Relaxed structures: UPd2Al3

One point defect at a time was put into UPd2Al3: Al vacancy; U vacancy; Pd-on-U antisite. The perfect cell has 36 atoms. In each cell the atoms and the lattice relaxed.

UPd2Al3 (P6/mmm), spin-polarized, not the ground state, relaxed in PBEsol+D3(BJ):
{"group": "P6/mmm", "cell": {"a": 5.245, "c": 4.149}, "sites": [["Al", "3g", 0, 0.5, 0.5], ["Pd", "2c", "1/3", "2/3", 0], ["U", "1a", 0, 0, 0]]}

A neutral Al vacancy in UPd2Al3 (P6/mmm), 36-atom cell, spin-polarized, not the ground state, relaxed in PBEsol:
{"group": "C2/m", "cell": {"a": 15.937, "b": 9.003, "c": 9.965, "beta": 122.22}, "sites": [["Al", "2c", 0, 0, 0.5], ["Al", "4e", 0.25, 0.25, 0], ["Al", "4f", 0.25, 0.25, 0.5], ["Al", "4i", 0.1518, 0, 0], ["Al", "4i", 0.1676, 0.5, 0.501], ["Al", "8j", 0.0835, 0.2508, 0.5011], ["Al", "8j", 0.0843, 0.2947, 0.9999], ["Pd", "8j", 0.0823, 0.1678, 0.7535], ["Pd", "8j", 0.0835, 0.3349, 0.2503], ["Pd", "8j", 0.2463, 0.1677, 0.2462], ["U", "4i", 0.08, 0.5, 0.7335], ["U", "4i", 0.0863, 0, 0.2602], ["U", "4i", 0.2418, 0, 0.7335]]}

A neutral U vacancy in UPd2Al3 (P6/mmm), 36-atom cell, spin-polarized, not the ground state, relaxed in PBEsol:
{"group": "R-3m", "cell": {"a": 9.218, "c": 25.004}, "sites": [["Al", "18h", 0.0001, 0.5001, 0.918], ["Al", "18h", 0.0029, 0.5015, 0.4155], ["Al", "18h", 0.0055, 0.5027, 0.2504], ["Pd", "18f", 0, 0.3284, 0], ["Pd", "18g", 0, 0.3353, 0.5], ["U", "3b", 0, 0, 0.5], ["U", "6c", 0, 0, 0.17], ["U", "6c", 0, 0, 0.3332]]}

A neutral Pd-on-U antisite in UPd2Al3 (P6/mmm), 36-atom cell, spin-polarized, not the ground state, relaxed in PBEsol:
{"group": "R3m", "cell": {"a": 9.202, "c": 25.009}, "sites": [["Al", "9b", 0.0001, 0.5001, 0.0817], ["Al", "9b", 0.0034, 0.5017, 0.2509], ["Al", "9b", 0.006, 0.503, 0.4178], ["Al", "9b", 0.1669, 0.3337, 0.2541], ["Al", "9b", 0.1677, 0.3353, 0.9183], ["Al", "9b", 0.1697, 0.3393, 0.0843], ["Pd", "3a", 0, 0, 0.9457], ["Pd", "18c", 0.0004, 0.3321, 0.1678], ["Pd", "18c", 0.0132, 0.3461, 0.668], ["U", "3a", 0, 0, 0.1723], ["U", "3a", 0, 0, 0.3343], ["U", "3a", 0, 0, 0.5014], ["U", "3a", 0, 0, 0.6683], ["U", "3a", 0, 0, 0.8324]]}

A neutral Pd-on-U antisite in UPd2Al3 (P6/mmm), 36-atom cell, spin-polarized, not the ground state, relaxed in PBEsol+D3(BJ):
{"group": "R3m", "cell": {"a": 9.079, "c": 24.785}, "sites": [["Al", "9b", 0.0001, 0.5, 0.9186], ["Al", "9b", 0.0003, 0.5001, 0.079], ["Al", "9b", 0.0026, 0.5013, 0.4153], ["Al", "9b", 0.0054, 0.5027, 0.249], ["Al", "9b", 0.1686, 0.3373, 0.0825], ["Al", "9b", 0.1692, 0.3384, 0.9155], ["Pd", "3a", 0, 0, 0.0526], ["Pd", "18c", 0.0003, 0.319, 0.9987], ["Pd", "18c", 0.0012, 0.3339, 0.4988], ["U", "3a", 0, 0, 0.1681], ["U", "3a", 0, 0, 0.3316], ["U", "3a", 0, 0, 0.4988], ["U", "3a", 0, 0, 0.6658], ["U", "3a", 0, 0, 0.8279]]}
